Relaxed structures: TaSSe

Biaxial strain was applied to a sheet of TaSSe in its plane. Positive strain is tensile. Only the atoms relaxed in the strained cells.

A sheet of TaSSe, +1% biaxial strain in its plane, relaxed in PBE (VASP):
3
Lattice="3.4407 0 0 -1.7203 2.9797 0 0 0 16.2482" pbc="T T F"
Se 0 1.986 6.515
Ta 0 0 8.233
S 0 1.986 9.729

A sheet of TaSSe, +2% biaxial strain in its plane, relaxed in PBE (VASP):
3
Lattice="3.4747 0 0 -1.7374 3.0092 0 0 0 16.2482" pbc="T T F"
Se 0 2.006 6.525
Ta 0 0 8.234
S 0 2.006 9.718

A sheet of TaSSe, +4% biaxial strain in its plane, relaxed in PBE (VASP):
3
Lattice="3.5429 0 0 -1.7714 3.0682 0 0 0 16.2482" pbc="T T F"
Se 0 2.045 6.544
Ta 0 0 8.237
S 0 2.045 9.696
